Relaxed structures from a DFT study of GaN (P63mc) with Cd on 2.78% of the Ga sites (1.2×10²¹ cm⁻³); periodic array of neutral dopants, at the undoped r2SCAN lattice

They can include metastable forms, forms that only their symmetry keeps from distorting, and reference structures, such as a clean host or a free molecule. Many lattices were held, and may come from another functional.

A doped cell (1 Cd, 35 Ga and 36 N atoms, net moment 0.9 μB), relaxed in r2SCAN on the undoped crystal's lattice:
72
Lattice="4.7758 -8.2719 0 -4.7758 -8.2719 0 0 0 -10.3689" pbc="T T T"
N 0 -14.706 -8.407
N -1.608 -11.941 -8.429
N 1.608 -11.941 -8.429
N -3.186 -9.208 -8.429
N 0 -9.191 -8.415
N 3.185 -9.208 -8.429
N -1.578 -6.424 -8.429
N 1.578 -6.424 -8.429
N 0 -3.676 -8.416
Ga 0 -12.844 -7.812
Ga -1.594 -10.111 -7.777
Ga 1.594 -10.111 -7.776
Ga -3.163 -7.365 -7.812
Ga 0 -7.351 -7.776
Ga 3.163 -7.365 -7.812
Ga -1.591 -4.595 -7.778
Ga 1.591 -4.595 -7.779
Ga 0 -1.839 -7.779
N 0 -12.677 -5.906
N -3.018 -7.449 -5.906
N 3.017 -7.449 -5.906
N -1.59 -10.109 -5.826
N 1.591 -10.11 -5.826
N 0 -7.354 -5.825
N -1.592 -4.596 -5.822
N 1.592 -4.596 -5.822
N 0 -1.838 -5.822
Cd 0 -14.707 -5.157
Ga -1.599 -11.936 -5.18
Ga 1.6 -11.936 -5.179
Ga -3.176 -9.204 -5.18
Ga 0 -9.191 -5.19
Ga 3.177 -9.204 -5.18
Ga -1.577 -6.433 -5.179
Ga 1.577 -6.433 -5.179
Ga 0 -3.676 -5.186
N -1.59 -11.949 -3.229
N 1.59 -11.949 -3.228
N -3.183 -9.188 -3.228
N 0 -9.191 -3.238
N 3.184 -9.188 -3.229
N -1.594 -6.435 -3.228
N 1.594 -6.435 -3.228
N 0 -3.676 -3.236
N 0 -14.706 -3.009
Ga -1.59 -10.109 -2.595
Ga 1.59 -10.109 -2.595
Ga 0 -7.355 -2.595
Ga -1.592 -4.596 -2.595
Ga 1.592 -4.596 -2.595
Ga 0 -1.838 -2.595
Ga 0 -12.857 -2.549
Ga -3.175 -7.358 -2.549
Ga 3.174 -7.358 -2.549
N 0 -12.849 -0.6
N -1.589 -10.108 -0.646
N 1.589 -10.109 -0.646
N -3.168 -7.362 -0.6
N 0 -7.356 -0.646
N 3.168 -7.362 -0.6
N -1.589 -4.594 -0.646
N 1.589 -4.594 -0.646
N 0 -1.841 -0.646
Ga 0 -14.706 -0.008
Ga -1.602 -11.941 -0.001
Ga 1.601 -11.941 -0.001
Ga -3.183 -9.203 -0.002
Ga 0 -9.191 -0.001
Ga 3.182 -9.203 -0.001
Ga -1.582 -6.429 -0.001
Ga 1.581 -6.429 -0.002
Ga 0 -3.676 -0.002
